Relaxed structures: Li2NiTiS4

A uniaxial stress strained Li2NiTiS4 along [001]. Positive strain is tensile. Indices refer to the conventional cell of the ordered crystal (P2/m). The atoms and the rest of the lattice relaxed, so that the only stress is the imposed one.

Li2NiTiS4 (P2/m), -2% uniaxial strain along [001], spin-polarized, relaxed in PBEsol (VASP):
{"group": "P2/m", "cell": {"a": 5.952, "b": 3.399, "c": 5.953, "beta": 91.38}, "sites": [["Li", "1d", 0.5, 0, 0], ["Li", "1h", 0.5, 0.5, 0.5], ["Ni", "1a", 0, 0, 0], ["S", "2m", 0.238, 0, 0.667], ["S", "2n", 0.2126, 0.5, 0.1597], ["Ti", "1f", 0, 0.5, 0.5]]}

Li2NiTiS4 (P2/m), -1% uniaxial strain along [001], spin-polarized, relaxed in PBEsol (VASP):
{"group": "P2/m", "cell": {"a": 5.949, "b": 3.379, "c": 6.011, "beta": 92.64}, "sites": [["Li", "1d", 0.5, 0, 0], ["Li", "1h", 0.5, 0.5, 0.5], ["Ni", "1a", 0, 0, 0], ["S", "2m", 0.2431, 0, 0.6621], ["S", "2n", 0.2074, 0.5, 0.1593], ["Ti", "1f", 0, 0.5, 0.5]]}

Li2NiTiS4 (P2/m), +1% uniaxial strain along [001], spin-polarized, relaxed in PBEsol (VASP):
{"group": "P2/m", "cell": {"a": 5.934, "b": 3.358, "c": 6.136, "beta": 94.0}, "sites": [["Li", "1d", 0.5, 0, 0], ["Li", "1h", 0.5, 0.5, 0.5], ["Ni", "1a", 0, 0, 0], ["S", "2m", 0.248, 0, 0.6581], ["S", "2n", 0.2028, 0.5, 0.1606], ["Ti", "1f", 0, 0.5, 0.5]]}

Li2NiTiS4 (P2/m), +2% uniaxial strain along [001], spin-polarized, relaxed in PBEsol (VASP):
{"group": "P2/m", "cell": {"a": 5.925, "b": 3.351, "c": 6.197, "beta": 94.46}, "sites": [["Li", "1d", 0.5, 0, 0], ["Li", "1h", 0.5, 0.5, 0.5], ["Ni", "1a", 0, 0, 0], ["S", "2m", 0.2494, 0, 0.6569], ["S", "2n", 0.2014, 0.5, 0.1614], ["Ti", "1f", 0, 0.5, 0.5]]}

Li2NiTiS4 (P2/m), +2% uniaxial strain along [001], other dimensions held, spin-polarized, relaxed in PBEsol (VASP):
{"group": "P2/m", "cell": {"a": 5.942, "b": 3.367, "c": 6.196, "beta": 93.53}, "sites": [["Li", "1d", 0.5, 0, 0], ["Li", "1h", 0.5, 0.5, 0.5], ["Ni", "1a", 0, 0, 0], ["S", "2m", 0.2466, 0, 0.6564], ["S", "2n", 0.2009, 0.5, 0.1598], ["Ti", "1f", 0, 0.5, 0.5]]}
